Relaxed structures: TiTa5C3

In TiTa5C3, every Ta atom was replaced by V, Zr or Nb. Each began in the structure of TiTa5C3, and the atoms and the lattice relaxed within its symmetry.

TiTa5C3 (R3), relaxed in SG4 (VASP):
{"group": "R3", "cell": {"a": 5.338, "c": 14.755}, "sites": [["C", "9b", 0.0009, 0.3338, 0.0007], ["Ta", "3a", 0, 0, 0.0841], ["Ta", "3a", 0, 0, 0.7514], ["Ta", "9b", 0.0002, 0.6684, 0.249], ["Ti", "3a", 0, 0, 0.4156]]}

TiV5C3 (R3), relaxed in PBEsol (our DFT code):
{"group": "R3", "cell": {"a": 4.993, "c": 13.618}, "sites": [["C", "9b", 0.0014, 0.3394, 0.3322], ["Ti", "3a", 0, 0, 0.4225], ["V", "3a", 0, 0, 0.0821], ["V", "3a", 0, 0, 0.7496], ["V", "9b", 0.0081, 0.6716, 0.9164]]}

TiV5C3 (R3), relaxed in r2SCAN+SOC (our DFT code):
{"group": "R3", "cell": {"a": 5.027, "c": 13.701}, "sites": [["C", "9b", 0.0012, 0.3398, 0.3321], ["Ti", "3a", 0, 0, 0.4224], ["V", "3a", 0, 0, 0.0823], ["V", "3a", 0, 0, 0.7498], ["V", "9b", 0.0077, 0.6714, 0.9164]]}

TiV5C3 (R3), relaxed in HSE06 (our DFT code):
{"group": "R3", "cell": {"a": 4.986, "c": 13.604}, "sites": [["C", "9b", 0.0071, 0.3346, 0.0014], ["Ti", "3a", 0, 0, 0.5773], ["V", "3a", 0, 0, 0.2496], ["V", "3a", 0, 0, 0.9176], ["V", "9b", 0.003, 0.6621, 0.4171]]}

TiZr5C3 (R3), relaxed in PBEsol (our DFT code):
{"group": "R3", "cell": {"a": 5.632, "c": 15.985}, "sites": [["C", "9b", 0.0009, 0.3272, 0.6647], ["Ti", "3a", 0, 0, 0.5966], ["Zr", "3a", 0, 0, 0.2534], ["Zr", "3a", 0, 0, 0.92], ["Zr", "9b", 0.0052, 0.6694, 0.0787]]}

TiZr5C3 (R3), relaxed in SG4 (VASP):
{"group": "R3", "cell": {"a": 5.634, "c": 16.008}, "sites": [["C", "9b", 0.0069, 0.3393, 0.0019], ["Ti", "3a", 0, 0, 0.4034], ["Zr", "3a", 0, 0, 0.0798], ["Zr", "3a", 0, 0, 0.7464], ["Zr", "9b", 0.0024, 0.664, 0.2549]]}

TiZr5C3 (R3), relaxed in r2SCAN+SOC (our DFT code):
{"group": "R3", "cell": {"a": 5.694, "c": 16.152}, "sites": [["C", "9b", 0.001, 0.3269, 0.6646], ["Ti", "3a", 0, 0, 0.5971], ["Zr", "3a", 0, 0, 0.2539], ["Zr", "3a", 0, 0, 0.9205], ["Zr", "9b", 0.0052, 0.6695, 0.0782]]}

TiZr5C3 (R3), relaxed in HSE06 (our DFT code):
{"group": "R3", "cell": {"a": 5.667, "c": 16.144}, "sites": [["C", "9b", 0.001, 0.3262, 0.6646], ["Ti", "3a", 0, 0, 0.5979], ["Zr", "3a", 0, 0, 0.2545], ["Zr", "3a", 0, 0, 0.9211], ["Zr", "9b", 0.0055, 0.6703, 0.0776]]}

TiNb5C3 (R3), relaxed in r2SCAN+SOC (our DFT code):
{"group": "R3", "cell": {"a": 5.399, "c": 14.893}, "sites": [["C", "9b", 0.0005, 0.3345, 0.3326], ["Nb", "3a", 0, 0, 0.2491], ["Nb", "3a", 0, 0, 0.9169], ["Nb", "9b", 0.0017, 0.6677, 0.417], ["Ti", "3a", 0, 0, 0.5851]]}

TiNb5C3 (R3), relaxed in HSE06 (our DFT code):
{"group": "R3", "cell": {"a": 5.369, "c": 14.844}, "sites": [["C", "9b", 0.0007, 0.3326, 0.6659], ["Nb", "3a", 0, 0, 0.2493], ["Nb", "3a", 0, 0, 0.9173], ["Nb", "9b", 0.0015, 0.6679, 0.4168], ["Ti", "3a", 0, 0, 0.5853]]}

TiZr5C3 (R3), held on the lattice of TiTa5C3, relaxed in r2SCAN (our DFT code):
{"group": "R3", "cell": {"a": 5.366, "c": 14.812}, "sites": [["C", "9b", 0.0072, 0.3401, 0.0026], ["Ti", "3a", 0, 0, 0.4101], ["Zr", "3a", 0, 0, 0.0865], ["Zr", "3a", 0, 0, 0.7536], ["Zr", "9b", 0.0026, 0.6743, 0.5807]]}

TiZr5C3 (R3), held on the lattice of TiTa5C3, relaxed in PBEsol (our DFT code):
{"group": "R3", "cell": {"a": 5.335, "c": 14.739}, "sites": [["C", "9b", 0.0075, 0.3401, 0.0024], ["Ti", "3a", 0, 0, 0.4105], ["Zr", "3a", 0, 0, 0.0868], ["Zr", "3a", 0, 0, 0.7537], ["Zr", "9b", 0.0026, 0.6741, 0.5806]]}

TiZr5C3 (R3), held on the lattice of TiTa5C3, relaxed in r2SCAN+SOC (our DFT code):
{"group": "R3", "cell": {"a": 5.363, "c": 14.796}, "sites": [["C", "9b", 0.0073, 0.3401, 0.0026], ["Ti", "3a", 0, 0, 0.4101], ["Zr", "3a", 0, 0, 0.0866], ["Zr", "3a", 0, 0, 0.7537], ["Zr", "9b", 0.0026, 0.6743, 0.5806]]}

TiZr5C3 (R3), held on the lattice of TiTa5C3, relaxed in HSE06 (our DFT code):
{"group": "R3", "cell": {"a": 5.352, "c": 14.798}, "sites": [["C", "9b", 0.0004, 0.3261, 0.6641], ["Ti", "3a", 0, 0, 0.5908], ["Zr", "3a", 0, 0, 0.2475], ["Zr", "3a", 0, 0, 0.9145], ["Zr", "9b", 0.0075, 0.6697, 0.085]]}
